Relaxed structures from a DFT study of As on Hf's site in HfSiO4 (I41/amd)

They can include metastable forms and reference structures, such as a clean host or a free molecule. Learned potentials proposed many of the starting structures, and made any amorphous part.

A periodic cell (AsHf15O64Si16, charge -3), relaxed in r2SCAN:
96
Lattice="6.5812 -6.5812 5.9708 6.5812 6.5812 5.9708 -6.5812 -6.5812 5.9708" pbc="T T T"
O -1.237 -1.683 2.685
O 1.234 -1.682 2.687
Si -0.002 -1.674 3.737
Hf 3.292 1.669 3.733
O 3.297 -2.875 4.167
O 3.295 -0.427 4.156
O -0.002 -2.901 4.798
O -0.003 -0.449 4.798
Si 3.274 -1.647 5.241
Hf -0.001 -4.974 5.263
O -4.493 -4.978 5.627
O 4.491 -4.977 5.627
O 4.499 1.659 5.628
O -2.075 -4.93 5.654
O 2.073 -4.934 5.651
O 2.074 1.627 5.658
O 2.032 -1.662 6.284
O 4.442 -1.61 6.357
As 6.584 -1.532 6.437
Si -3.302 -4.932 6.724
Si 3.299 -4.932 6.723
Hf -0.004 -1.686 6.727
Si 3.299 1.633 6.724
Hf 6.582 4.923 6.753
O 6.585 -3.872 7.033
O 6.58 0.498 6.954
O 0.002 -3.753 7.1
O 6.578 -6.264 7.228
O -0.003 -6.152 7.196
O 6.58 2.88 7.182
O -3.27 -6.145 7.811
O 3.269 -6.144 7.811
O -3.361 -3.711 7.789
O 3.353 -3.712 7.789
O 3.318 0.419 7.8
O 3.29 2.847 7.808
Hf -3.247 -8.234 8.239
Hf 3.244 -8.233 8.244
Si 6.58 -4.964 8.204
Hf 3.362 -1.651 8.24
Si 6.581 1.591 8.178
Si -0.003 -4.933 8.278
O -1.223 -1.647 8.637
O 1.22 -1.645 8.634
O -1.229 -8.254 8.661
O 1.225 -8.253 8.665
O 5.24 -1.636 8.913
O 7.918 -1.624 8.911
O -1.291 -4.622 9.225
O 1.285 -4.63 9.227
O 5.367 -4.928 9.304
O 7.792 -4.932 9.307
O 5.366 1.566 9.27
O 7.794 1.565 9.273
Hf 3.284 -4.912 9.707
Si -0.001 -1.63 9.707
Hf 3.276 1.618 9.71
Hf 9.883 1.619 9.705
Si 6.58 -1.656 9.779
Si -0.003 -8.161 9.884
O -0.012 -6.5 10.029
O 3.28 -9.457 10.138
O 3.284 -7.006 10.128
O 3.256 -2.877 10.172
O 9.895 -2.876 10.173
O 3.239 -0.42 10.167
O 9.923 -0.421 10.171
O -0.008 -9.754 10.376
O 0 -2.819 10.823
O -0.002 -0.44 10.813
O 6.585 -2.887 10.873
O 6.578 -0.441 10.895
Hf 0 -11.518 11.198
Si 3.305 -8.227 11.211
Hf 0.001 -4.862 11.15
Hf 6.579 -4.941 11.21
Si 3.287 -1.647 11.224
Si 9.871 -1.648 11.227
O 4.503 -4.95 11.63
O 2.08 -4.925 11.602
O 2.137 -8.193 12.327
O 4.545 -8.247 12.255
O 2.082 -1.651 12.314
O 4.504 -1.651 12.307
O 11.079 -1.655 12.315
O 8.655 -1.647 12.312
Si 3.28 -4.949 12.698
Hf 6.577 -1.667 12.806
O 6.581 -6.18 13.066
O 6.58 -3.761 13.151
O 3.262 -6.165 13.771
O 3.287 -3.733 13.779
Hf 3.217 -8.231 14.209
Si 6.579 -5 14.198
O 5.321 -5.12 15.207
O 7.838 -5.115 15.208

A periodic cell (AsHf41O168Si42, charge +1), relaxed in r2SCAN:
252
Lattice="-13.1625 0 5.9708 -6.5812 -13.1625 0 3.2906 3.2906 14.927" pbc="T T T"
O -4.737 -8.227 0.403
Si -3.297 -4.945 0.744
O -6.574 -12.577 1.137
As -6.583 -8.233 1.127
O -6.578 -10.096 1.173
O -9.864 -12.726 1.829
O -3.31 -6.163 1.829
O -3.288 -3.73 1.828
Si -6.576 -5.056 2.25
Hf -3.283 -1.646 2.232
Si -6.577 -11.407 2.252
O -5.361 -1.684 2.64
O -1.204 -1.607 2.641
O -7.752 -8.233 2.675
O -5.417 -8.232 2.674
O -11.942 -11.513 3.32
O -7.795 -11.441 3.318
O -5.362 -11.436 3.321
O -7.792 -5.021 3.319
O -5.36 -5.021 3.318
Hf -9.873 -11.521 3.735
Hf -9.871 -4.933 3.737
Hf -3.278 -4.932 3.734
Si -6.575 -1.664 3.724
Si -6.585 -8.231 3.841
O -3.302 -7.019 4.149
O -9.862 -2.866 4.148
O -3.279 -2.86 4.138
O -3.287 -0.428 4.141
O -9.862 -9.433 4.153
O -9.862 -7.02 4.151
O -13.197 -9.439 4.819
O -13.197 -7.016 4.818
O -6.576 -2.879 4.803
O -6.576 -0.44 4.798
O 0.01 -0.414 4.806
O -6.586 -9.45 4.869
O -6.584 -7.008 4.865
Hf -13.166 -11.524 5.219
Si -9.879 -8.226 5.247
Hf -13.165 -4.922 5.227
Hf -6.575 -4.926 5.247
Si -9.863 -1.643 5.223
Si -3.281 -1.645 5.222
Hf -6.577 -11.531 5.251
O -17.676 -11.504 5.634
O -15.241 -11.513 5.635
O -11.088 -11.503 5.635
O -8.654 -11.519 5.635
O -11.086 -4.943 5.64
O -8.653 -4.933 5.639
O -4.497 -4.929 5.636
O -2.062 -4.941 5.63
O -15.415 -8.223 6.321
O -11.112 -8.223 6.302
O -8.664 -8.224 6.328
O -4.512 -8.229 6.316
O -11.081 -1.631 6.302
O -8.647 -1.642 6.303
O -4.501 -1.648 6.296
O -2.062 -1.642 6.298
Si -16.46 -11.509 6.714
Si -9.872 -11.51 6.716
Hf -13.189 -8.22 6.699
Si -9.87 -4.935 6.721
Si -3.276 -4.936 6.715
Hf -13.153 -1.604 6.717
Hf -6.573 -1.64 6.718
Hf -6.583 -8.227 6.782
O -13.179 -10.288 7.125
O -13.173 -6.142 7.126
O -6.58 -6.146 7.143
O -13.153 -3.696 7.134
O -6.578 -3.716 7.127
O -6.577 0.439 7.122
O 0.009 0.423 7.135
O -6.58 -10.31 7.151
O -16.475 -10.288 7.796
O -9.869 -10.294 7.797
O -9.869 -6.15 7.803
O -3.281 -6.156 7.79
O -9.87 -3.716 7.796
O -3.273 -3.718 7.791
O -9.873 0.441 7.8
O -3.289 0.433 7.787
Si -13.163 -11.507 8.205
Hf -16.426 -8.227 8.244
Hf -9.879 -8.223 8.224
Hf -3.278 -8.231 8.215
Si -13.156 -4.921 8.207
Si -6.578 -4.926 8.216
Hf -9.861 -1.641 8.205
Hf -3.28 -1.644 8.203
Si 0.005 1.633 8.225
O -14.381 -8.223 8.61
O -11.956 -8.221 8.61
O -7.796 -8.222 8.639
O -5.366 -8.226 8.637
O -1.199 -1.652 8.618
O -11.942 -1.603 8.608
O -7.791 -1.645 8.619
O -5.36 -1.646 8.616
O -14.381 -11.507 9.283
O -11.946 -11.508 9.284
O -14.374 -4.934 9.286
O -11.939 -4.932 9.291
O -7.792 -4.926 9.293
O -5.357 -4.929 9.282
O -1.214 1.636 9.297
O 1.225 1.633 9.296
Hf -16.444 -11.522 9.705
Hf -9.868 -11.515 9.701
Si -13.16 -8.224 9.7
Si -6.58 -8.227 9.723
Hf -9.857 -4.932 9.708
Hf -3.276 -4.937 9.695
Si 0.016 -1.652 9.702
Si -13.153 -1.628 9.696
Si -6.574 -1.643 9.701
O -16.466 -9.436 10.119
O -9.871 -9.437 10.118
O -9.865 -7.009 10.121
O -3.281 -7.027 10.101
O -9.866 -2.858 10.111
O -3.28 -2.853 10.103
O -9.866 -0.427 10.118
O -3.284 -0.421 10.082
O -6.585 -9.45 10.788
O -13.163 -9.44 10.779
O -13.162 -7.008 10.776
O -6.58 -7.009 10.798
O -13.15 -2.851 10.768
O -6.573 -2.857 10.788
O -6.586 -0.422 10.773
O 0.02 -0.433 10.778
Si -16.454 -8.228 11.214
Si -9.861 -8.225 11.203
Si -3.283 -8.247 11.175
Hf -13.144 -4.934 11.193
Hf -6.54 -4.933 11.194
Si -9.86 -1.647 11.197
Si -3.282 -1.628 11.17
Hf -6.574 1.643 11.193
Hf 0.006 1.639 11.2
O -17.665 -11.527 11.611
O -15.233 -11.514 11.603
O -11.057 -4.937 11.615
O -8.613 -4.936 11.623
O -4.488 -4.945 11.554
O -2.072 -4.946 11.551
O -4.5 1.638 11.608
O -2.07 1.638 11.612
O 2.083 1.648 11.611
O -4.505 -8.279 12.246
O -4.506 -1.585 12.24
O -2.059 -1.585 12.24
O -15.232 -8.23 12.279
O -11.078 -8.225 12.281
O -8.644 -8.226 12.283
O -11.075 -1.652 12.278
O -8.642 -1.656 12.276
Hf -13.151 -8.229 12.69
Hf -6.567 -8.23 12.694
Si -9.833 -4.942 12.691
Si -3.28 -4.937 12.661
Hf -13.149 -1.653 12.691
Hf -6.564 -1.645 12.687
Hf -0.001 -1.648 12.686
Si -9.864 1.638 12.689
Si -3.285 1.635 12.692
O -13.151 -10.305 13.102
O -6.576 -10.303 13.108
O -13.138 -6.156 13.091
O -6.459 -6.153 13.127
O -13.139 -3.724 13.089
O -6.456 -3.722 13.123
O -6.579 0.424 13.098
O 0.011 0.425 13.104
O -3.28 -6.221 13.62
O -3.28 -3.638 13.596
O -16.45 -10.307 13.764
O -9.864 -10.313 13.777
O -9.822 -6.153 13.782
O -9.822 -3.733 13.783
O -9.856 0.421 13.768
O -3.284 0.423 13.782
Hf -3.283 -8.183 14.111
Hf -3.284 -1.688 14.107
Hf -9.858 -8.244 14.185
Si -13.13 -4.94 14.171
Si -6.384 -4.937 14.198
Hf -9.854 -1.65 14.183
Si -6.573 1.638 14.18
Si 0.008 1.642 14.183
O -14.363 -8.227 14.591
O -11.93 -8.225 14.596
O -7.779 -8.222 14.595
O -5.345 -8.21 14.595
O -11.928 -1.66 14.594
O -7.779 -1.659 14.595
O -5.344 -1.664 14.592
O -1.222 -1.666 14.59
O -14.348 -4.939 15.245
O -11.909 -4.942 15.248
O -7.609 -4.939 15.285
O -5.122 -4.938 15.328
O -7.788 1.637 15.262
O -5.355 1.624 15.259
O -1.209 1.629 15.264
O 1.224 1.654 15.266
Si -13.147 -8.23 15.674
Si -6.562 -8.22 15.674
Hf -9.851 -4.947 15.655
Si -6.56 -1.658 15.672
Hf -9.864 1.634 15.674
Hf -3.285 1.6 15.674
O -16.444 -9.458 16.063
O -9.862 -9.469 16.09
O -9.851 -7.021 16.086
O -3.288 -3.078 16.099
O -9.849 -2.881 16.092
O -3.283 -0.593 16.064
O -9.86 -0.445 16.087
O -13.143 -9.453 16.745
O -13.147 -7.016 16.759
O -6.553 -7.001 16.759
O -13.147 -2.867 16.757
O -6.55 -2.878 16.757
O -6.57 -0.446 16.76
Si -9.866 -8.244 17.163
Hf -13.183 -4.941 17.158
Hf -6.617 -4.937 17.206
Si -9.864 -1.66 17.169
Hf -6.577 1.64 17.161
O -11.104 -4.943 17.576
O -8.668 -4.943 17.58
O -8.648 1.642 17.583
O -4.495 1.601 17.564
O -15.223 -8.281 18.215
O -11.084 -8.229 18.244
O -11.083 -1.656 18.249
O -8.649 -1.662 18.251
Hf -13.163 -8.231 18.656
Si -9.901 -4.938 18.658
Si -9.865 1.651 18.664
O -13.269 -6.155 19.093
O -13.272 -3.724 19.089
O -6.566 2.858 19.065
O -9.867 0.436 19.747
O -9.865 2.865 19.751
Si -13.35 -4.938 20.164
O -11.95 -1.651 20.565

A periodic cell (AsHf41O168Si42, charge -1), relaxed in r2SCAN:
252
Lattice="-13.1625 0 5.9708 -6.5812 -13.1625 0 3.2906 3.2906 14.927" pbc="T T T"
O -4.454 -8.216 0.37
Si -3.288 -4.934 0.747
O -6.581 -10.362 1.119
O -6.58 -12.774 1.185
O -9.87 -12.737 1.824
O -3.276 -6.142 1.835
O -3.292 -3.715 1.825
Si -6.581 -11.53 2.235
Si -6.581 -4.927 2.238
Hf -3.289 -1.645 2.241
O -7.845 -8.221 2.741
O -5.317 -8.22 2.741
O -1.218 -1.658 2.656
O -5.362 -1.636 2.655
O -11.948 -11.524 3.32
O -7.795 -11.521 3.325
O -7.796 -4.936 3.323
O -5.367 -4.936 3.323
Hf -9.869 -11.511 3.731
Si -6.581 -8.226 3.74
Hf -9.872 -4.943 3.731
Hf -3.291 -4.942 3.732
Si -6.58 -1.643 3.732
O -9.871 -2.864 4.144
O -3.291 -2.863 4.146
O -3.288 -0.428 4.146
O -9.893 -9.452 4.158
O -9.896 -7.001 4.159
O -3.265 -7.001 4.159
O -13.15 -9.444 4.808
O -6.581 -9.442 4.834
O -13.15 -7.008 4.808
O -6.582 -7.011 4.836
O -6.58 -2.861 4.81
O -6.582 -0.429 4.814
O 0 -0.432 4.811
Hf -13.161 -11.515 5.223
Hf -6.581 -11.509 5.224
Si -9.878 -8.227 5.224
Hf -13.162 -4.937 5.224
Hf -6.58 -4.945 5.227
Si -9.87 -1.648 5.224
Si -3.29 -1.646 5.223
O -17.657 -11.531 5.629
O -15.231 -11.517 5.641
O -11.089 -11.524 5.64
O -8.655 -11.519 5.64
O -11.089 -4.929 5.641
O -8.655 -4.934 5.64
O -4.506 -4.933 5.64
O -2.071 -4.93 5.642
O -15.204 -8.228 6.283
O -11.087 -8.228 6.314
O -8.661 -8.227 6.306
O -4.501 -8.227 6.307
O -11.084 -1.652 6.305
O -8.654 -1.647 6.303
O -4.506 -1.644 6.303
O -2.074 -1.645 6.304
Si -16.451 -11.519 6.717
Si -9.872 -11.518 6.717
Hf -13.163 -8.227 6.721
Hf -6.581 -8.226 6.714
Si -9.872 -4.935 6.718
Si -3.29 -4.935 6.719
Hf -13.162 -1.645 6.713
Hf -6.581 -1.647 6.715
O -13.158 -10.304 7.131
O -6.582 -10.301 7.137
O -13.158 -6.153 7.132
O -6.584 -6.152 7.136
O -13.162 -3.722 7.13
O -6.583 -3.718 7.13
O -6.581 0.427 7.133
O 0.001 0.427 7.131
O -16.442 -10.31 7.804
O -9.872 -10.303 7.799
O -9.874 -6.151 7.798
O -3.289 -6.152 7.797
O -9.87 -3.72 7.799
O -3.29 -3.717 7.797
O -9.871 0.424 7.795
O -3.291 0.428 7.796
Si -13.162 -11.519 8.211
Hf -16.48 -8.226 8.201
Hf -9.872 -8.227 8.209
Hf -3.292 -8.226 8.211
Si -13.161 -4.937 8.21
Si -6.583 -4.934 8.21
Hf -9.873 -1.645 8.211
Hf -3.29 -1.646 8.21
Si 0 1.643 8.211
O -14.38 -8.228 8.617
O -11.944 -8.228 8.631
O -7.801 -8.227 8.623
O -5.366 -8.228 8.623
O -11.942 -1.659 8.628
O -7.798 -1.646 8.621
O -5.366 -1.643 8.622
O -1.215 -1.644 8.621
O -18.53 -11.522 9.296
O -14.376 -11.522 9.292
O -11.945 -11.517 9.29
O -14.375 -4.931 9.293
O -11.944 -4.936 9.29
O -7.799 -4.932 9.291
O -5.365 -4.932 9.285
O -1.217 1.64 9.29
O 1.216 1.643 9.291
Hf -16.456 -11.51 9.702
Si -13.17 -8.228 9.7
Si -6.584 -8.227 9.701
Hf -9.869 -4.936 9.705
Hf -3.291 -4.937 9.705
Si -13.162 -1.649 9.703
Si -6.582 -1.645 9.702
Si 0.001 -1.644 9.702
Hf -3.289 1.645 9.703
O -16.432 -9.451 10.129
O -9.871 -9.444 10.117
O -9.872 -7.01 10.117
O -3.29 -7.016 10.115
O -9.869 -2.862 10.118
O -3.29 -2.854 10.111
O -9.87 -0.428 10.115
O -3.291 -0.427 10.11
O -13.165 -9.443 10.783
O -6.59 -9.446 10.778
O -13.165 -7.012 10.782
O -6.584 -7.01 10.78
O -13.161 -2.863 10.785
O -6.584 -2.861 10.779
O -6.584 -0.427 10.779
O 0.005 -0.426 10.779
Si -16.447 -8.226 11.195
Si -9.871 -8.227 11.196
Si -3.291 -8.233 11.198
Hf -13.164 -4.937 11.195
Hf -6.574 -4.936 11.195
Si -9.87 -1.644 11.195
Si -3.29 -1.64 11.196
Hf -6.583 1.645 11.195
Hf 0 1.646 11.196
O -17.669 -11.522 11.611
O -15.235 -11.523 11.611
O -11.09 -4.936 11.606
O -8.657 -4.937 11.61
O -4.506 -4.931 11.586
O -2.074 -4.93 11.585
O -4.508 1.643 11.608
O -2.076 1.643 11.608
O 2.076 1.649 11.608
O -15.234 -8.227 12.283
O -11.09 -8.228 12.273
O -8.655 -8.226 12.276
O -4.517 -8.25 12.261
O -11.088 -1.643 12.273
O -8.655 -1.644 12.275
O -4.514 -1.627 12.264
O -2.067 -1.626 12.264
Hf -13.164 -8.226 12.688
Hf -6.574 -8.224 12.688
Si -9.875 -4.936 12.688
Si -3.289 -4.939 12.678
Hf -13.162 -1.645 12.686
Hf -6.576 -1.647 12.688
Hf -0.004 -1.648 12.688
Si -9.872 1.643 12.688
Si -3.292 1.641 12.69
O -13.162 -10.3 13.102
O -6.588 -10.303 13.098
O -13.159 -6.152 13.1
O -6.581 -6.149 13.096
O -13.157 -3.719 13.101
O -6.585 -3.721 13.094
O -6.585 0.431 13.099
O 0.004 0.43 13.098
O -3.29 -6.202 13.676
O -3.29 -3.683 13.694
O -16.453 -10.303 13.767
O -9.873 -10.299 13.764
O -9.885 -6.155 13.764
O -9.883 -3.717 13.763
O -9.872 0.427 13.769
O -3.291 0.429 13.772
Hf -9.872 -8.225 14.18
Hf -3.29 -8.2 14.195
Si -13.161 -4.936 14.181
Si -6.592 -4.934 14.183
Hf -3.289 -1.666 14.187
Hf -9.871 -1.647 14.181
Si -6.582 1.645 14.181
Si -0.001 1.645 14.18
O -14.378 -8.228 14.595
O -11.947 -8.228 14.592
O -7.803 -8.226 14.596
O -5.376 -8.24 14.585
O -11.946 -1.643 14.592
O -7.801 -1.645 14.595
O -5.374 -1.635 14.586
O -1.206 -1.635 14.586
O -7.831 -4.936 15.238
O -14.38 -4.935 15.253
O -11.947 -4.936 15.262
O -5.418 -4.925 15.297
O -7.799 1.645 15.259
O -5.367 1.648 15.26
O -1.216 1.649 15.259
O 1.214 1.64 15.26
Si -13.161 -8.227 15.674
Si -6.583 -8.227 15.673
Hf -9.871 -4.937 15.679
As -3.291 -4.908 15.662
Si -6.583 -1.643 15.674
Hf -9.873 1.648 15.674
Hf -3.29 1.645 15.67
O -3.29 -2.811 16.047
O -16.452 -9.445 16.08
O -9.874 -9.442 16.086
O -9.877 -7.012 16.087
O -9.876 -2.858 16.086
O -9.873 -0.427 16.088
O -3.29 -0.401 16.105
O -13.161 -2.861 16.75
O -13.156 -9.445 16.75
O -13.16 -7.01 16.751
O -6.593 -7.019 16.76
O -6.595 -2.851 16.761
O -6.581 -0.423 16.75
Si -9.874 -8.228 17.168
Hf -13.167 -4.936 17.166
Hf -6.554 -4.936 17.157
Si -9.874 -1.643 17.167
Hf -6.58 1.646 17.168
O -11.087 -4.936 17.584
O -8.653 -4.936 17.571
O -8.655 1.647 17.579
O -4.507 1.652 17.582
O -15.228 -8.251 18.233
O -11.091 -8.227 18.247
O -11.09 -1.646 18.245
O -8.658 -1.638 18.246
Hf -13.17 -8.225 18.661
Si -9.862 -4.936 18.656
Si -9.871 1.652 18.662
O -13.163 -6.149 19.068
O -13.16 -3.721 19.065
O -6.576 2.858 19.071
O -9.873 0.427 19.734
O -9.871 2.861 19.746
Si -13.152 -4.934 20.154
O -11.942 -1.646 20.566

A periodic cell (AsHf41O168Si42, charge -3), relaxed in r2SCAN:
252
Lattice="-13.1625 0 5.9708 -6.5812 -13.1625 0 3.2906 3.2906 14.927" pbc="T T T"
O -4.403 -8.222 0.508
Si -3.284 -4.932 0.754
O -6.577 -10.374 1.092
O -6.579 -12.786 1.194
O -9.87 -12.744 1.813
O -3.288 -3.704 1.819
O -3.241 -6.126 1.856
Si -6.578 -11.529 2.224
Si -6.579 -4.923 2.227
Hf -3.288 -1.642 2.241
O -1.216 -1.656 2.655
O -5.36 -1.63 2.653
O -8.198 -8.232 3.183
O -4.942 -8.232 3.21
O -11.967 -11.555 3.322
O -7.802 -11.509 3.305
O -7.804 -4.944 3.305
O -5.355 -4.944 3.308
Si -6.572 -8.226 3.516
Hf -9.887 -11.502 3.729
Hf -9.888 -4.952 3.733
Hf -3.272 -4.949 3.737
Si -6.579 -1.652 3.729
O -9.874 -2.86 4.138
O -3.286 -2.86 4.145
O -3.288 -0.429 4.143
O -10.116 -9.498 4.215
O -10.112 -6.956 4.216
O -3.029 -6.954 4.226
O -13.153 -9.452 4.812
O -6.575 -9.441 4.767
O -13.152 -7.003 4.813
O -6.577 -7.012 4.765
O -6.576 -2.873 4.8
O -6.59 -0.441 4.816
O 0.001 -0.418 4.801
Hf -13.161 -11.524 5.225
Hf -6.579 -11.456 5.19
Si -9.916 -8.228 5.203
Hf -6.58 -4.996 5.192
Hf -13.162 -4.932 5.226
Si -9.871 -1.651 5.223
Si -3.287 -1.644 5.221
O -17.656 -11.529 5.636
O -15.229 -11.518 5.644
O -8.662 -11.503 5.623
O -8.665 -4.945 5.626
O -4.492 -4.946 5.629
O -11.105 -11.575 5.656
O -11.104 -4.877 5.66
O -2.048 -4.875 5.667
O -15.164 -8.225 6.254
O -8.674 -8.228 6.261
O -4.468 -8.227 6.268
O -11.084 -1.656 6.304
O -8.654 -1.655 6.302
O -4.504 -1.647 6.302
O -2.071 -1.642 6.303
O -11.086 -8.227 6.356
Hf -6.573 -8.227 6.578
Si -16.447 -11.519 6.724
Si -9.871 -11.524 6.707
Hf -13.143 -8.228 6.732
Si -9.872 -4.927 6.714
Si -3.284 -4.926 6.718
Hf -6.582 -1.667 6.705
Hf -13.164 -1.638 6.705
O -13.146 -10.316 7.134
O -6.576 -10.289 7.106
O -6.584 -6.164 7.103
O -13.148 -6.144 7.137
O -13.168 -3.713 7.129
O -6.586 -3.73 7.122
O -6.586 0.409 7.135
O 0.006 0.437 7.125
O -16.404 -10.326 7.827
O -9.867 -10.31 7.791
O -9.868 -6.143 7.794
O -3.283 -6.146 7.792
O -9.852 -3.717 7.803
O -3.305 -3.71 7.798
O -9.866 0.414 7.788
O -3.273 0.426 7.789
Si -13.151 -11.534 8.209
Si -6.576 -11.501 8.19
Hf -9.85 -8.226 8.185
Hf -3.289 -8.227 8.194
Si -6.586 -4.953 8.19
Si -13.151 -4.924 8.211
Hf -9.872 -1.644 8.211
Hf -3.289 -1.643 8.214
Hf -16.388 -8.226 8.255
O -14.298 -8.229 8.607
O -7.795 -8.22 8.591
O -5.351 -8.225 8.596
O -11.937 -1.66 8.627
O -7.796 -1.663 8.619
O -5.366 -1.653 8.62
O -1.212 -1.643 8.619
O -11.894 -8.228 8.661
O -18.517 -11.511 9.277
O -14.354 -11.547 9.3
O -11.931 -11.525 9.284
O -14.353 -4.904 9.304
O -11.93 -4.928 9.285
O -7.795 -4.949 9.281
O -5.368 -4.948 9.263
O -1.21 1.653 9.273
O 1.22 1.661 9.274
Hf -16.433 -11.502 9.706
Hf -9.862 -11.513 9.692
Si -13.12 -8.228 9.72
Si -6.576 -8.226 9.663
Hf -9.86 -4.938 9.704
Hf -3.295 -4.937 9.708
Si -6.581 -1.654 9.7
Si -13.158 -1.637 9.699
Si 0.002 -1.641 9.702
O -9.848 -9.446 10.116
O -9.851 -7.005 10.118
O -3.289 -7.023 10.111
O -9.863 -2.865 10.122
O -3.291 -2.843 10.115
O -9.858 -0.433 10.111
O -3.288 -0.418 10.088
O -16.189 -9.5 10.197
O -6.596 -9.446 10.748
O -13.141 -9.447 10.796
O -13.14 -7.008 10.796
O -6.578 -7.016 10.764
O -6.582 -2.87 10.781
O -13.148 -2.848 10.787
O -6.589 -0.436 10.774
O 0.019 -0.415 10.766
Si -16.39 -8.227 11.181
Si -9.858 -8.226 11.19
Si -3.287 -8.249 11.184
Hf -13.155 -4.924 11.196
Hf -6.561 -4.944 11.2
Si -9.862 -1.643 11.195
Si -3.29 -1.62 11.191
Hf -6.575 1.634 11.197
Hf 0.004 1.652 11.184
O -4.514 -4.934 11.549
O -15.21 -11.579 11.631
O -17.653 -11.512 11.595
O -11.082 -4.934 11.599
O -8.649 -4.936 11.62
O -2.084 -4.935 11.552
O -4.499 1.642 11.602
O -2.07 1.641 11.599
O 2.077 1.655 11.597
O -4.53 -8.316 12.224
O -4.531 -1.556 12.233
O -2.051 -1.55 12.234
O -15.212 -8.225 12.33
O -11.076 -8.231 12.269
O -8.645 -8.22 12.272
O -8.65 -1.651 12.278
O -11.082 -1.633 12.27
Hf -13.157 -8.224 12.704
Hf -6.567 -8.222 12.677
Si -9.875 -4.936 12.69
Si -3.299 -4.934 12.67
Hf -6.568 -1.655 12.694
Hf -13.157 -1.625 12.677
Hf -0.014 -1.645 12.698
Si -9.864 1.633 12.681
Si -3.285 1.638 12.685
O -13.154 -10.303 13.106
O -6.59 -10.3 13.087
O -13.152 -6.143 13.102
O -6.553 -6.15 13.11
O -13.141 -3.706 13.101
O -6.553 -3.726 13.116
O -6.575 0.426 13.103
O 0.012 0.436 13.095
O -3.298 -6.306 13.478
O -3.295 -3.561 13.478
O -16.442 -10.311 13.755
O -9.868 -10.294 13.751
O -9.905 -6.159 13.758
O -9.906 -3.712 13.757
O -9.883 0.422 13.769
O -3.287 0.438 13.775
Hf -9.868 -8.226 14.175
Hf -3.292 -8.176 14.165
Si -13.161 -4.924 14.179
Si -6.587 -4.939 14.22
Hf -3.291 -1.691 14.166
Hf -9.873 -1.65 14.182
Si -6.578 1.641 14.181
Si 0.001 1.651 14.174
O -14.369 -8.223 14.614
O -11.942 -8.219 14.596
O -7.807 -8.225 14.594
O -5.38 -8.236 14.58
O -11.947 -1.642 14.589
O -7.808 -1.646 14.598
O -5.38 -1.638 14.588
O -1.203 -1.63 14.591
O -14.386 -4.925 15.24
O -7.894 -4.938 15.191
O -11.961 -4.931 15.271
O -7.797 1.642 15.256
O -5.364 1.65 15.26
O 1.215 1.647 15.255
O -1.215 1.656 15.252
O -5.492 -4.937 15.412
Si -13.153 -8.223 15.685
Si -6.586 -8.227 15.672
Hf -9.896 -4.937 15.684
Si -6.588 -1.644 15.678
Hf -9.87 1.648 15.663
Hf -3.288 1.64 15.663
As -3.276 -4.928 15.903
O -3.285 -2.788 16.02
O -16.448 -9.454 16.055
O -9.883 -9.443 16.078
O -9.892 -7.016 16.09
O -9.894 -2.853 16.087
O -9.883 -0.424 16.086
O -3.29 -0.378 16.122
O -6.583 -0.414 16.742
O -13.137 -9.448 16.75
O -13.16 -7.007 16.766
O -6.631 -7.035 16.775
O -13.169 -2.853 16.758
O -6.63 -2.837 16.778
Si -9.887 -8.236 17.166
Hf -13.2 -4.931 17.186
Hf -6.636 -4.937 17.2
Si -9.887 -1.637 17.169
Hf -6.576 1.646 17.17
O -8.732 -4.935 17.549
O -11.14 -4.934 17.616
O -8.656 1.65 17.574
O -4.508 1.656 17.581
O -15.213 -8.314 18.203
O -11.1 -8.226 18.249
O -11.104 -1.649 18.246
O -8.676 -1.613 18.25
Hf -13.176 -8.221 18.673
Si -9.904 -4.936 18.671
Si -9.873 1.656 18.656
O -13.217 -6.146 19.104
O -13.216 -3.72 19.102
O -6.575 2.859 19.075
O -9.884 0.43 19.726
O -9.871 2.858 19.744
Si -13.179 -4.932 20.207
O -11.94 -1.644 20.569
